Relaxed structures: Au3In5Sn3Sb

Biaxial strain was applied to Au3In5Sn3Sb in the (001) plane. Positive strain is tensile. Indices refer to the conventional cell of the ordered crystal (Amm2). The atoms and the rest of the lattice relaxed, so that the only stress is the imposed one.

Au3In5Sn3Sb (Amm2), -1.5% biaxial strain in the (001) plane, relaxed in PBEsol (VASP):
{"group": "Amm2", "cell": {"a": 4.57, "b": 9.619, "c": 13.828}, "sites": [["Au", "2b", 0.5, 0, 0.5003], ["Au", "4d", 0, 0.2479, 0.749], ["In", "2a", 0, 0, 0.3784], ["In", "2a", 0, 0, 0.623], ["In", "2a", 0, 0, 0.8541], ["In", "4e", 0.5, 0.2329, 0.6272], ["Sb", "2b", 0.5, 0, 0.0014], ["Sn", "2a", 0, 0, 0.1488], ["Sn", "4e", 0.5, 0.2345, 0.3709]]}

Au3In5Sn3Sb (Amm2), -0.75% biaxial strain in the (001) plane, relaxed in PBEsol (VASP):
{"group": "Amm2", "cell": {"a": 4.604, "b": 9.692, "c": 13.672}, "sites": [["Au", "2b", 0.5, 0, 0.5003], ["Au", "4d", 0, 0.2484, 0.7492], ["In", "2a", 0, 0, 0.3785], ["In", "2a", 0, 0, 0.6233], ["In", "2a", 0, 0, 0.854], ["In", "4e", 0.5, 0.2325, 0.6272], ["Sb", "2b", 0.5, 0, 0.0009], ["Sn", "2a", 0, 0, 0.1482], ["Sn", "4e", 0.5, 0.2337, 0.371]]}

Au3In5Sn3Sb (Amm2), +0.75% biaxial strain in the (001) plane, relaxed in PBEsol (VASP):
{"group": "Amm2", "cell": {"a": 4.674, "b": 9.838, "c": 13.403}, "sites": [["Au", "2b", 0.5, 0, 0.5002], ["Au", "4d", 0, 0.2485, 0.7493], ["In", "2a", 0, 0, 0.3787], ["In", "2a", 0, 0, 0.6234], ["In", "2a", 0, 0, 0.8545], ["In", "4e", 0.5, 0.2321, 0.627], ["Sb", "2b", 0.5, 0, 0.0006], ["Sn", "2a", 0, 0, 0.1479], ["Sn", "4e", 0.5, 0.2329, 0.3711]]}

Au3In5Sn3Sb (Amm2), +1.5% biaxial strain in the (001) plane, relaxed in PBEsol (VASP):
{"group": "Amm2", "cell": {"a": 4.709, "b": 9.912, "c": 13.281}, "sites": [["Au", "2b", 0.5, 0, 0.5002], ["Au", "4d", 0, 0.2487, 0.7494], ["In", "2a", 0, 0, 0.3787], ["In", "2a", 0, 0, 0.6234], ["In", "2a", 0, 0, 0.8547], ["In", "4e", 0.5, 0.232, 0.6269], ["Sb", "2b", 0.5, 0, 0.0004], ["Sn", "2a", 0, 0, 0.1475], ["Sn", "4e", 0.5, 0.2326, 0.3713]]}

Au3In5Sn3Sb (Amm2), +1.5% biaxial strain in the (001) plane, other dimensions held, relaxed in PBEsol (VASP):
{"group": "Amm2", "cell": {"a": 4.709, "b": 9.912, "c": 13.533}, "sites": [["Au", "2b", 0.5, 0, 0.5001], ["Au", "4d", 0, 0.2487, 0.7495], ["In", "2a", 0, 0, 0.3789], ["In", "2a", 0, 0, 0.6229], ["In", "2a", 0, 0, 0.8537], ["In", "4e", 0.5, 0.2315, 0.6274], ["Sb", "2b", 0.5, 0, 0.0007], ["Sn", "2a", 0, 0, 0.1483], ["Sn", "4e", 0.5, 0.2326, 0.3709]]}
